Relaxed structures from a DFT study of F on P's site in InP (F-43m)

They can include metastable forms and reference structures, such as a clean host or a free molecule. Learned potentials proposed many of the starting structures, and made any amorphous part.

A periodic cell (FIn27P26, charge +1, atomic moments summing to 0.5 μB), relaxed in r2SCAN+rVV10:
54
Lattice="-8.8286 0 8.8286 0 8.8286 8.8286 -8.8286 8.8286 0" pbc="T T T"
In -2.956 0.048 2.926
In -2.977 5.924 2.946
P -4.447 4.439 4.399
P -7.396 7.396 4.369
P -10.314 10.347 4.396
In -2.988 2.987 5.891
In -5.906 5.913 5.877
In -0.041 5.925 5.883
In -8.844 8.878 5.865
P -10.302 7.38 7.321
P -4.44 7.386 7.345
P -7.369 10.325 7.339
P -7.391 4.409 7.367
P -13.284 10.302 7.364
P -10.323 13.267 7.352
In -8.849 5.926 8.812
In -2.972 5.914 8.811
In -11.758 8.854 8.794
In -5.91 8.862 8.817
In -8.846 11.794 8.805
In -14.772 11.734 8.852
F -15.922 9.873 9.989
P -13.254 7.366 10.232
P -10.329 4.453 10.275
P -7.373 7.38 10.283
P -10.309 10.319 10.278
P -4.429 10.323 10.28
P -13.288 13.24 10.298
P -7.366 13.25 10.274
P -10.293 16.225 10.301
In -14.702 8.798 11.718
In -8.841 8.857 11.748
In -11.775 11.795 11.743
In -8.839 14.713 11.741
In -8.869 3.037 11.781
In -5.903 5.929 11.759
In -5.902 11.792 11.751
P -10.317 7.387 13.224
P -13.284 10.329 13.19
P -7.37 10.316 13.22
P -16.193 13.284 13.243
P -10.312 13.257 13.219
P -13.234 16.205 13.215
In -11.792 8.847 14.698
In -5.885 8.851 14.665
In -14.735 11.795 14.697
In -8.837 11.794 14.681
In -11.774 14.738 14.688
P -13.235 13.244 16.149
P -10.282 10.328 16.191
P -16.155 16.195 16.16
In -8.809 8.801 17.609
In -11.786 11.79 17.647
In -14.717 14.69 17.62

A periodic cell (FIn27P26, charge +2), relaxed in HSE06:
54
Lattice="-8.8286 0 8.8286 0 8.8286 8.8286 -8.8286 8.8286 0" pbc="T T T"
In -5.885 2.953 2.942
In -5.888 8.727 2.921
In -0.278 3.244 3.217
P -4.42 4.426 4.411
P -7.408 7.361 4.394
P -10.32 10.278 4.44
In -2.948 2.983 5.895
In -5.872 5.935 5.859
In -0.014 5.932 5.918
In -8.814 8.843 5.916
In -5.883 11.746 5.894
P -7.396 4.449 7.327
P -10.303 7.358 7.344
P -13.224 10.27 7.343
P -4.416 7.373 7.365
P -7.355 10.307 7.366
P -10.293 13.254 7.369
In -5.637 3.207 8.58
In -8.818 5.943 8.834
In -2.913 5.933 8.821
In -11.731 8.837 8.835
In -5.884 8.848 8.831
In -2.952 11.748 8.824
In -8.823 11.781 8.83
In -5.87 14.655 8.812
In -8.807 17.557 8.835
P -13.25 7.352 10.239
P -10.333 4.456 10.256
P -7.355 7.382 10.3
F -16.14 9.677 10.258
P -10.288 10.305 10.297
P -4.418 10.308 10.302
P -7.352 13.236 10.3
P -13.213 13.275 10.342
P -10.279 16.192 10.357
In -11.802 5.933 11.785
In -5.894 5.94 11.764
In -8.824 8.848 11.771
In -2.974 8.843 11.763
In -11.757 11.747 11.771
In -8.837 14.66 11.78
P -10.292 7.372 13.238
P -13.289 10.288 13.19
P -7.351 10.307 13.237
P -13.232 16.186 13.248
P -10.312 13.216 13.256
P -16.145 13.281 13.278
In -11.769 8.829 14.714
In -5.892 8.837 14.678
In -8.831 11.749 14.702
In -11.769 14.711 14.71
P -10.247 10.288 16.235
P -13.222 13.214 16.164
P -16.126 16.18 16.197

A periodic cell (FIn27P26), relaxed in HSE06:
54
Lattice="-8.8286 0 8.8286 0 8.8286 8.8286 -8.8286 8.8286 0" pbc="T T T"
In -5.885 2.946 2.942
In -2.895 0.085 2.959
In -2.912 5.865 2.955
In -5.843 8.615 2.977
P -10.158 10.443 4.259
P -4.409 4.405 4.419
P -7.398 7.31 4.453
In -8.86 8.911 5.822
In -5.868 0.083 5.93
In -8.818 2.973 5.911
In -11.779 5.93 5.874
In -5.871 5.867 5.916
In -11.777 11.745 5.884
P -10.335 7.455 7.316
P -7.359 10.321 7.329
P -10.313 13.239 7.343
P -7.375 4.448 7.39
P -4.42 7.386 7.354
P -13.399 10.44 7.5
In -11.743 2.971 8.836
In -2.981 5.873 8.806
In -8.874 5.972 8.78
In -11.831 8.909 8.793
In -5.898 8.866 8.824
In -8.841 11.774 8.814
In -5.874 14.673 8.805
In -8.87 17.452 8.78
In -6.238 2.957 9.166
P -10.266 4.448 10.279
P -13.199 7.306 10.253
P -7.365 7.388 10.29
F -16.163 9.242 10.277
P -10.326 10.321 10.294
P -4.401 10.322 10.288
P -7.362 13.231 10.293
P -13.291 13.28 10.303
P -10.343 16.143 10.335
In -8.495 2.965 11.424
In -11.813 11.803 11.743
In -5.855 5.979 11.798
In -8.831 8.865 11.757
In -8.846 14.675 11.781
P -10.303 7.384 13.234
P -13.301 10.285 13.18
P -16.178 13.283 13.194
P -7.367 10.32 13.253
P -10.332 13.224 13.26
P -13.218 16.288 13.264
In -8.851 5.87 14.672
In -11.778 8.857 14.705
In -14.739 11.802 14.669
P -13.221 13.223 16.149
P -16.15 16.138 16.135
P -10.252 10.282 16.23

A periodic cell (FIn27P26, charge -1, net moment 1 μB), relaxed in HSE06:
54
Lattice="-8.8286 0 8.8286 0 8.8286 8.8286 -8.8286 8.8286 0" pbc="T T T"
In -3.007 5.905 2.935
P -4.434 4.378 4.411
P -7.387 7.327 4.365
P -10.275 10.285 4.38
In -5.91 5.905 5.839
In -5.87 11.67 5.824
In -0.019 5.934 5.941
In -8.828 8.773 5.863
In -11.786 11.744 5.888
P -7.415 4.414 7.301
P -10.34 7.33 7.334
P -4.422 7.338 7.333
P -7.378 10.26 7.346
P -13.293 10.283 7.398
P -10.315 13.221 7.359
In -5.848 3.128 8.782
In -8.86 5.874 8.813
In -2.904 5.936 8.826
In -11.81 8.773 8.847
In -5.897 8.794 8.815
In -8.844 11.743 8.828
In -2.901 11.652 8.778
In -5.864 14.645 8.785
In -17.281 8.968 9.205
P -10.372 4.414 10.259
P -13.309 7.329 10.287
P -7.376 7.322 10.297
P -10.326 10.26 10.296
P -4.421 10.255 10.299
P -7.373 13.21 10.297
P -13.191 13.273 10.327
P -10.247 16.181 10.302
F -16.083 11.566 10.426
In -15.113 8.922 11.392
In -11.757 17.61 11.749
In -8.892 3.134 11.831
In -8.857 8.794 11.777
In -11.848 11.671 11.803
In -5.91 11.735 11.763
In -8.886 14.648 11.803
In -14.717 14.71 11.784
P -13.408 10.135 13.092
P -10.34 7.338 13.252
P -7.372 10.255 13.251
P -10.332 13.127 13.258
P -16.173 13.275 13.313
P -13.231 16.168 13.264
In -11.81 8.897 14.692
In -11.789 14.633 14.709
In -14.747 17.606 14.739
In -8.893 11.653 14.769
P -13.24 13.126 16.167
P -16.192 16.174 16.248
P -10.192 10.108 16.307

A periodic cell (FIn27P26, charge +1, net moment 1 μB), relaxed in HSE06:
54
Lattice="-8.8286 0 8.8286 0 8.8286 8.8286 -8.8286 8.8286 0" pbc="T T T"
In -2.946 0.04 2.949
In -5.881 2.955 2.945
In -5.873 8.723 2.945
P -4.415 4.428 4.419
P -7.399 7.359 4.413
P -10.266 10.339 4.384
In -5.88 0.037 5.881
In -8.824 2.947 5.888
In -2.942 2.971 5.888
In -11.771 5.904 5.885
In -5.874 5.914 5.882
In -8.834 8.868 5.889
P -10.309 7.39 7.345
P -7.381 4.446 7.352
P -4.414 7.376 7.36
P -13.274 10.335 7.39
P -7.354 10.315 7.358
P -10.302 13.258 7.363
In -11.767 2.945 8.832
In -5.876 3.046 8.818
In -8.834 5.942 8.82
In -2.937 5.915 8.822
In -11.766 8.865 8.821
In -5.887 8.853 8.831
In -8.83 11.784 8.825
In -5.874 14.676 8.817
In -8.824 17.559 8.824
P -10.307 4.45 10.276
P -13.236 7.35 10.256
P -7.356 7.382 10.3
F -16.148 9.617 10.278
P -10.299 10.315 10.3
P -4.413 10.315 10.3
P -7.355 13.237 10.301
P -13.239 13.273 10.325
P -10.293 16.19 10.345
In -8.839 3.053 11.78
In -11.775 5.91 11.788
In -5.879 5.942 11.777
In -8.825 8.854 11.767
In -11.774 11.775 11.765
In -8.836 14.68 11.781
P -10.295 7.377 13.242
P -13.282 10.299 13.202
P -7.356 10.316 13.243
P -16.162 13.279 13.25
P -10.314 13.229 13.258
P -13.23 16.219 13.254
In -8.843 5.911 14.721
In -11.77 8.842 14.714
In -14.72 11.775 14.71
P -10.256 10.298 16.227
P -13.224 13.226 16.169
P -16.14 16.181 16.184

A periodic cell (FIn27P26, charge -2), relaxed in HSE06:
54
Lattice="-8.8286 0 8.8286 0 8.8286 8.8286 -8.8286 8.8286 0" pbc="T T T"
In -8.556 11.091 2.656
In -8.855 5.903 2.973
P -4.4 4.424 4.388
P -7.362 7.344 4.434
P -10.259 10.192 4.376
In -2.805 2.968 5.746
In -5.903 5.877 5.869
In -8.862 8.744 5.936
In -2.933 8.809 5.888
P -13.069 10.273 7.183
P -7.364 10.28 7.349
P -10.271 13.249 7.343
P -7.372 4.375 7.364
P -10.326 7.288 7.444
P -4.418 7.321 7.368
In -5.634 3.004 8.563
In -5.887 8.822 8.83
In -8.816 11.773 8.829
In -11.749 14.704 8.848
In -11.762 3.006 8.855
In -8.87 5.787 8.919
In -14.764 6.045 8.872
In -11.824 8.807 8.878
In -8.857 0.455 9.152
F -15.284 10.042 9.261
P -7.357 7.324 10.302
P -10.296 10.292 10.304
P -4.407 10.282 10.31
P -13.247 13.191 10.312
P -7.366 13.267 10.31
P -10.304 16.182 10.303
P -10.225 4.28 10.441
P -13.38 7.526 10.429
In -11.793 5.926 11.689
In -8.833 8.81 11.779
In -15.044 9.267 11.82
In -11.77 11.736 11.819
In -5.887 11.776 11.761
In -14.797 14.615 11.806
In -11.819 17.576 11.801
P -10.301 7.329 13.243
P -7.359 10.295 13.244
P -16.312 13.097 13.156
P -13.219 10.307 13.323
P -10.322 13.252 13.267
P -13.325 16.117 13.267
In -8.871 11.744 14.716
In -14.732 11.829 14.705
In -17.582 14.739 14.72
In -11.82 14.697 14.763
In -14.763 17.633 14.765
P -10.367 10.315 16.176
P -13.321 13.292 16.267
P -16.32 16.342 16.309

A periodic cell (FIn27P26, charge -4), relaxed in HSE06:
54
Lattice="-8.8286 0 8.8286 0 8.8286 8.8286 -8.8286 8.8286 0" pbc="T T T"
In -8.715 9.116 0.452
In -6.34 9.127 2.822
In -5.883 2.94 2.95
In -11.729 8.785 2.966
P -10.104 10.313 4.211
P -4.37 4.41 4.385
P -7.365 7.267 4.452
In -11.627 11.701 5.739
In -8.859 8.789 5.837
In -5.889 5.826 5.884
In -11.808 5.886 5.922
In -14.681 8.898 6.025
P -7.366 10.28 7.339
P -13.201 10.508 7.315
P -10.271 13.238 7.312
P -7.387 4.39 7.37
P -4.415 7.325 7.352
P -10.348 7.386 7.392
In -11.722 2.978 8.843
In -8.907 5.845 8.842
In -5.89 8.812 8.827
In -11.908 8.897 8.794
In -8.837 11.769 8.825
In -11.785 14.645 8.823
In -14.735 6 8.85
F -15.036 9.743 9.111
In -6.279 3.035 9.218
P -7.362 7.32 10.307
P -10.321 10.288 10.305
P -4.399 10.279 10.307
P -13.252 13.208 10.335
P -7.363 13.245 10.307
P -10.353 16.083 10.302
P -10.248 4.354 10.397
P -13.348 7.492 10.382
In -17.118 11.379 11.221
In -11.803 5.936 11.68
In -8.839 8.816 11.784
In -11.829 11.711 11.835
In -14.727 14.673 11.849
In -8.88 14.685 11.819
P -13.319 10.228 13.247
P -16.281 13.188 13.195
P -10.314 7.342 13.257
P -7.36 10.289 13.27
P -10.342 13.19 13.292
P -13.276 16.215 13.294
In -11.772 8.879 14.713
In -14.728 11.812 14.666
In -17.567 14.766 14.746
In -8.886 11.714 14.781
P -13.289 13.252 16.237
P -10.3 10.223 16.265
P -16.267 16.318 16.293

A periodic cell (FIn27P26, charge -3, net moment 1 μB), relaxed in HSE06:
54
Lattice="-8.8286 0 8.8286 0 8.8286 8.8286 -8.8286 8.8286 0" pbc="T T T"
In -5.886 2.955 2.949
In -6.286 9.19 2.905
In -8.878 5.887 2.991
P -10.169 10.244 4.28
P -4.399 4.442 4.397
P -7.381 7.317 4.455
In -2.744 2.971 5.684
In -5.927 5.86 5.891
In -8.875 8.771 5.908
In -2.953 8.844 5.904
In -14.745 8.828 5.963
P -13.028 10.32 7.151
P -10.279 13.265 7.34
P -7.4 4.368 7.385
P -10.326 7.31 7.431
P -4.427 7.312 7.373
P -7.374 10.284 7.357
In -5.632 3.025 8.564
In -5.892 8.821 8.834
In -8.829 11.785 8.83
In -11.745 3.001 8.867
In -8.889 5.804 8.928
In -14.756 6.031 8.867
In -11.835 8.826 8.862
In -11.783 14.676 8.865
F -15.164 9.991 9.098
In -17.614 9.186 9.224
P -7.368 7.336 10.318
P -10.302 10.295 10.315
P -4.415 10.283 10.32
P -13.269 13.178 10.345
P -7.372 13.266 10.32
P -10.347 16.137 10.32
P -13.384 7.534 10.408
P -10.24 4.313 10.453
In -17.234 11.2 11.329
In -11.817 5.951 11.67
In -8.856 8.802 11.807
In -11.806 11.702 11.847
In -14.801 14.635 11.834
In -11.794 17.597 11.816
P -16.323 13.138 13.177
P -10.331 7.33 13.272
P -13.293 10.258 13.3
P -7.366 10.296 13.258
P -10.337 13.213 13.289
P -13.31 16.141 13.278
In -14.745 11.83 14.691
In -17.563 14.768 14.745
In -8.896 11.706 14.761
In -11.82 14.695 14.768
P -10.347 10.26 16.248
P -13.314 13.27 16.264
P -16.301 16.348 16.316

A periodic cell (FIn27P26, charge +2), relaxed in DD-RSH-CAM:
54
Lattice="-8.8286 0 8.8286 0 8.8286 8.8286 -8.8286 8.8286 0" pbc="T T T"
In -5.885 2.952 2.941
In -5.9 8.732 2.917
In -0.274 3.244 3.216
P -4.419 4.43 4.408
P -7.408 7.364 4.396
P -10.315 10.276 4.434
In -2.944 2.983 5.888
In -5.875 5.935 5.857
In -8.815 8.841 5.92
In -5.883 11.742 5.896
P -7.399 4.449 7.329
P -10.306 7.357 7.346
P -13.222 10.27 7.339
P -4.413 7.375 7.359
P -7.358 10.308 7.369
P -10.295 13.259 7.366
In -5.621 3.222 8.564
In -8.817 5.945 8.837
In -2.914 5.937 8.822
In -11.733 8.838 8.838
In -5.884 8.848 8.827
In -2.952 11.743 8.824
In -8.828 11.782 8.83
In -5.87 14.655 8.814
In -8.801 17.561 8.846
P -13.256 7.357 10.242
P -10.329 4.451 10.254
P -7.356 7.389 10.301
F -16.156 9.622 10.275
P -10.288 10.305 10.299
P -4.42 10.306 10.303
P -7.354 13.234 10.299
P -13.214 13.276 10.343
P -10.277 16.192 10.355
In -11.801 5.935 11.779
In -5.895 5.944 11.761
In -8.83 8.845 11.775
In -2.973 8.841 11.76
In -11.757 11.747 11.772
In -8.835 14.661 11.781
P -10.298 7.37 13.246
P -13.297 10.288 13.184
P -7.352 10.306 13.233
P -13.229 16.186 13.249
P -10.31 13.217 13.255
P -16.14 13.278 13.274
In -8.835 5.934 14.747
In -11.769 8.84 14.715
In -5.894 8.836 14.676
In -8.828 11.748 14.7
In -11.77 14.707 14.712
P -10.237 10.289 16.242
P -13.224 13.212 16.168
P -16.126 16.186 16.202

A periodic cell (FIn27P26, charge +1, net moment 1 μB), relaxed in DD-RSH-CAM:
54
Lattice="-8.8286 0 8.8286 0 8.8286 8.8286 -8.8286 8.8286 0" pbc="T T T"
In -2.936 2.937 0.001
In -2.944 0.038 2.946
In -5.88 2.957 2.946
In -5.897 8.742 2.926
P -4.412 4.428 4.415
P -7.388 7.361 4.411
P -10.266 10.336 4.385
In -5.88 0.037 5.881
In -8.824 2.939 5.888
In -2.941 2.964 5.889
In -11.77 5.901 5.884
In -5.875 5.911 5.879
In -8.827 8.864 5.888
P -7.383 4.447 7.349
P -10.309 7.39 7.343
P -4.411 7.38 7.357
P -13.273 10.334 7.39
P -7.353 10.316 7.36
P -10.296 13.259 7.358
In -5.88 3.046 8.818
In -8.831 5.936 8.824
In -2.933 5.913 8.821
In -5.884 8.848 8.83
In -11.764 8.864 8.825
In -8.828 11.786 8.824
In -5.875 14.683 8.821
In -8.806 17.575 8.846
P -10.307 4.449 10.271
P -13.24 7.36 10.263
P -7.354 7.381 10.3
F -16.166 9.534 10.299
P -10.293 10.316 10.299
P -4.413 10.316 10.3
P -7.354 13.244 10.301
P -13.238 13.275 10.322
P -10.293 16.193 10.336
In -8.841 3.053 11.78
In -11.775 5.911 11.781
In -5.879 5.936 11.775
In -8.825 8.848 11.769
In -11.775 11.768 11.762
In -8.834 14.684 11.778
P -10.297 7.381 13.243
P -13.29 10.292 13.191
P -7.355 10.315 13.24
P -16.16 13.278 13.247
P -10.313 13.229 13.255
P -13.228 16.22 13.253
In -8.834 5.912 14.721
In -11.771 8.852 14.712
In -14.718 11.769 14.706
P -10.247 10.287 16.234
P -13.225 13.227 16.169
P -16.146 16.19 16.189

A periodic cell (FIn27P26), relaxed in DD-RSH-CAM:
54
Lattice="-8.8286 0 8.8286 0 8.8286 8.8286 -8.8286 8.8286 0" pbc="T T T"
In -5.886 2.948 2.939
In -5.875 8.626 2.948
In -2.895 0.084 2.958
P -10.16 10.444 4.261
P -4.413 4.412 4.412
P -7.405 7.312 4.448
In -8.857 8.911 5.825
In -5.869 0.083 5.931
In -8.819 2.965 5.914
In -11.776 5.924 5.878
In -5.875 5.875 5.908
In -11.776 11.753 5.879
P -10.339 7.46 7.315
P -7.358 10.323 7.333
P -10.31 13.243 7.344
P -7.377 4.454 7.386
P -4.421 7.387 7.351
P -13.394 10.444 7.495
In -11.739 2.964 8.834
In -2.978 5.879 8.805
In -8.874 5.98 8.78
In -11.83 8.912 8.796
In -5.896 8.863 8.825
In -8.839 11.778 8.815
In -5.871 14.668 8.8
In -8.845 17.462 8.808
In -6.223 2.972 9.15
P -13.205 7.311 10.247
P -10.268 4.453 10.277
P -7.361 7.388 10.293
F -16.175 9.146 10.287
P -10.321 10.323 10.295
P -4.403 10.322 10.288
P -7.361 13.236 10.292
P -13.287 13.284 10.306
P -10.342 16.144 10.338
In -8.508 2.975 11.436
In -11.815 11.794 11.745
In -11.746 5.875 11.778
In -5.848 5.984 11.805
In -8.829 8.863 11.758
In -8.852 14.668 11.783
P -10.303 7.387 13.232
P -13.312 10.277 13.171
P -16.176 13.286 13.197
P -7.366 10.322 13.251
P -10.335 13.216 13.264
P -13.211 16.291 13.273
In -8.85 5.879 14.675
In -11.779 8.858 14.703
In -14.737 11.795 14.668
P -13.217 13.216 16.148
P -16.146 16.142 16.138
P -10.244 10.274 16.237

A periodic cell (FIn27P26, charge -1, net moment 1 μB), relaxed in DD-RSH-CAM:
54
Lattice="-8.8286 0 8.8286 0 8.8286 8.8286 -8.8286 8.8286 0" pbc="T T T"
In -3.006 5.903 2.933
P -4.429 4.376 4.415
P -7.38 7.331 4.357
P -10.264 10.285 4.368
In -5.911 5.901 5.838
In -5.866 11.668 5.826
In -8.823 8.775 5.858
In -11.787 11.728 5.886
In -8.845 14.752 5.942
P -7.414 4.415 7.304
P -10.339 7.341 7.334
P -4.419 7.332 7.335
P -7.376 10.26 7.347
P -13.304 10.285 7.407
P -10.318 13.21 7.355
In -5.873 3.112 8.805
In -8.859 5.882 8.813
In -11.815 8.777 8.85
In -5.893 8.795 8.815
In -8.843 11.739 8.829
In -2.9 11.655 8.778
In -5.866 14.646 8.787
In -11.732 14.751 8.828
In -17.295 8.973 9.195
P -10.367 4.416 10.258
P -13.317 7.335 10.295
P -7.373 7.328 10.299
P -10.326 10.261 10.297
P -4.421 10.26 10.299
P -7.374 13.211 10.298
P -13.195 13.266 10.328
P -10.242 16.183 10.295
F -16.103 11.595 10.403
In -15.105 8.934 11.402
In -11.754 17.611 11.746
In -8.868 3.116 11.804
In -8.857 8.794 11.779
In -11.848 11.667 11.807
In -5.906 11.737 11.765
In -8.886 14.646 11.804
In -14.717 14.71 11.785
P -13.403 10.127 13.099
P -10.337 7.334 13.254
P -7.371 10.259 13.251
P -10.336 13.13 13.261
P -16.172 13.268 13.309
P -13.234 16.175 13.263
In -11.805 8.89 14.697
In -11.79 14.642 14.711
In -14.751 17.609 14.743
In -8.893 11.655 14.771
P -13.239 13.13 16.165
P -10.195 10.106 16.305
P -16.2 16.178 16.254

A periodic cell (FIn27P26, charge +1, net moment 1 μB), relaxed in DD-RSH-CAM:
54
Lattice="-8.8286 0 8.8286 0 8.8286 8.8286 -8.8286 8.8286 0" pbc="T T T"
In -2.944 0.039 2.948
In -5.882 2.955 2.945
In -5.889 8.735 2.929
P -4.416 4.428 4.417
P -7.397 7.36 4.411
P -10.263 10.342 4.381
In -5.88 0.037 5.881
In -8.825 2.946 5.888
In -2.943 2.972 5.889
In -11.772 5.904 5.885
In -5.873 5.913 5.883
In -8.832 8.868 5.887
P -10.311 7.392 7.343
P -7.382 4.444 7.355
P -4.414 7.379 7.361
P -13.278 10.335 7.394
P -7.354 10.315 7.358
P -10.3 13.258 7.364
In -11.766 2.943 8.831
In -5.89 3.034 8.832
In -8.835 5.944 8.818
In -2.938 5.915 8.821
In -11.767 8.865 8.822
In -5.888 8.853 8.832
In -8.829 11.783 8.826
In -5.873 14.675 8.816
In -8.807 17.571 8.839
P -10.305 4.448 10.275
P -13.239 7.351 10.257
P -7.356 7.381 10.299
F -16.148 9.61 10.279
P -10.299 10.316 10.3
P -4.412 10.315 10.299
P -7.355 13.239 10.301
P -13.242 13.271 10.326
P -10.291 16.192 10.343
In -8.827 3.044 11.768
In -11.774 5.91 11.789
In -5.877 5.944 11.778
In -8.824 8.854 11.766
In -11.774 11.774 11.766
In -8.837 14.68 11.782
P -10.295 7.38 13.241
P -13.288 10.296 13.196
P -7.356 10.316 13.243
P -16.162 13.277 13.247
P -10.315 13.229 13.259
P -13.228 16.222 13.255
In -8.843 5.911 14.721
In -11.77 8.845 14.714
In -14.719 11.773 14.709
P -10.251 10.294 16.232
P -13.223 13.225 16.168
P -16.14 16.182 16.187

A periodic cell (FIn27P26, charge -2), relaxed in DD-RSH-CAM:
54
Lattice="-8.8286 0 8.8286 0 8.8286 8.8286 -8.8286 8.8286 0" pbc="T T T"
In -8.561 11.12 2.66
In -8.854 5.909 2.972
P -4.406 4.428 4.388
P -7.352 7.353 4.425
P -10.259 10.196 4.377
In -2.806 2.977 5.744
In -5.911 5.872 5.875
In -8.858 8.744 5.933
In -2.938 8.809 5.892
P -13.065 10.269 7.18
P -7.365 10.28 7.349
P -10.272 13.252 7.347
P -7.374 4.363 7.372
P -10.319 7.283 7.443
P -4.421 7.318 7.37
In -5.652 2.968 8.581
In -5.887 8.822 8.83
In -8.814 11.773 8.829
In -11.756 3.002 8.857
In -8.868 5.781 8.923
In -14.763 6.042 8.871
In -11.816 8.805 8.874
In -11.754 14.701 8.854
In -8.823 0.461 9.147
F -15.297 10.041 9.272
P -7.357 7.323 10.302
P -10.294 10.294 10.304
P -4.407 10.282 10.31
P -13.253 13.18 10.312
P -7.366 13.269 10.31
P -10.295 16.192 10.292
P -13.385 7.537 10.425
P -10.227 4.281 10.452
In -11.801 5.933 11.693
In -8.833 8.808 11.779
In -15.041 9.273 11.791
In -11.769 11.734 11.823
In -5.887 11.776 11.759
In -14.799 14.61 11.804
In -11.814 17.576 11.798
P -10.304 7.332 13.244
P -7.359 10.296 13.244
P -16.321 13.098 13.158
P -13.224 10.302 13.318
P -10.322 13.256 13.267
P -13.322 16.113 13.261
In -8.876 11.742 14.715
In -14.733 11.826 14.701
In -17.587 14.745 14.724
In -11.82 14.696 14.764
In -14.758 17.632 14.76
P -10.362 10.309 16.181
P -13.32 13.288 16.267
P -16.317 16.351 16.311

A periodic cell (FIn27P26, charge -4), relaxed in DD-RSH-CAM:
54
Lattice="-8.8286 0 8.8286 0 8.8286 8.8286 -8.8286 8.8286 0" pbc="T T T"
In -8.679 9.102 0.463
In -6.351 9.114 2.787
In -5.885 2.94 2.952
In -11.731 8.785 2.966
P -10.103 10.319 4.209
P -4.374 4.418 4.383
P -7.364 7.273 4.446
In -11.625 11.717 5.736
In -8.859 8.788 5.839
In -5.891 5.831 5.886
In -14.684 8.902 6.031
P -4.41 7.332 7.346
P -7.368 10.28 7.34
P -13.206 10.52 7.321
P -10.269 13.245 7.313
P -7.382 4.387 7.375
P -10.352 7.386 7.395
In -11.714 2.97 8.849
In -8.901 5.844 8.845
In -14.733 5.987 8.848
In -5.887 8.811 8.824
In -11.912 8.901 8.798
In -8.838 11.769 8.825
In -11.789 14.649 8.821
F -15.047 9.737 9.118
In -6.252 2.995 9.193
P -7.358 7.323 10.305
P -10.321 10.289 10.307
P -4.402 10.279 10.309
P -13.254 13.205 10.331
P -7.367 13.245 10.31
P -10.35 16.089 10.299
P -10.245 4.357 10.405
P -13.356 7.494 10.379
In -17.124 11.405 11.229
In -11.804 5.944 11.684
In -8.837 8.814 11.784
In -11.834 11.708 11.835
In -14.726 14.672 11.845
In -8.886 14.682 11.822
P -13.342 10.214 13.223
P -16.287 13.191 13.19
P -10.318 7.351 13.26
P -7.362 10.291 13.271
P -10.345 13.185 13.297
P -13.278 16.216 13.299
In -11.771 8.904 14.714
In -14.733 11.804 14.658
In -17.572 14.773 14.744
In -8.885 11.711 14.789
In -11.809 14.71 14.753
P -13.286 13.238 16.234
P -10.275 10.209 16.29
P -16.265 16.318 16.298

A periodic cell (FIn27P26, charge -3, net moment 1 μB), relaxed in DD-RSH-CAM:
54
Lattice="-8.8286 0 8.8286 0 8.8286 8.8286 -8.8286 8.8286 0" pbc="T T T"
In -5.891 2.955 2.946
P -10.17 10.25 4.28
P -4.405 4.446 4.394
P -7.379 7.321 4.445
In -2.74 2.984 5.678
In -5.93 5.868 5.891
In -8.874 8.768 5.902
In -2.95 8.855 5.911
In -14.741 8.818 5.958
P -13.018 10.315 7.14
P -10.278 13.268 7.346
P -7.397 4.367 7.387
P -10.323 7.303 7.427
P -4.431 7.317 7.378
P -7.377 10.284 7.352
In -5.614 3.026 8.543
In -5.895 8.827 8.838
In -8.828 11.783 8.833
In -11.731 2.992 8.87
In -8.889 5.799 8.931
In -14.749 6.023 8.859
In -11.832 8.819 8.858
In -11.784 14.68 8.87
F -15.196 10.029 9.104
In -17.562 9.192 9.252
P -7.365 7.33 10.317
P -10.307 10.293 10.314
P -4.41 10.284 10.323
P -13.273 13.17 10.341
P -7.372 13.271 10.317
P -10.334 16.141 10.313
P -13.392 7.54 10.402
P -10.248 4.322 10.465
In -17.259 11.247 11.347
In -11.826 5.966 11.675
In -15.14 9.194 11.694
In -8.852 8.804 11.804
In -14.803 14.627 11.834
In -8.884 14.71 11.825
In -11.787 17.592 11.811
In -11.816 11.69 11.854
P -16.334 13.141 13.183
P -10.329 7.339 13.271
P -13.309 10.233 13.285
P -7.364 10.295 13.263
P -10.339 13.199 13.293
P -13.306 16.134 13.274
In -14.744 11.819 14.678
In -8.899 11.696 14.773
In -11.822 14.684 14.77
In -17.569 14.778 14.75
P -10.325 10.238 16.272
P -13.312 13.25 16.264
P -16.296 16.349 16.322
